Relaxed structures: PtPdNi2

In PtPdNi2, every Pt atom was replaced by Co or Au. Each began in the structure of PtPdNi2, and the atoms and the lattice relaxed within its symmetry.

CoPdNi2 (I-4m2), held on the lattice of PtPdNi2, spin-polarized, relaxed in PBEsol (VASP):
{"group": "I-4m2", "cell": {"a": 3.675, "c": 7.542}, "sites": [["Co", "2c", 0, 0.5, 0.25], ["Ni", "2b", 0, 0, 0.5], ["Ni", "2d", 0, 0.5, 0.75], ["Pd", "2a", 0, 0, 0]]}
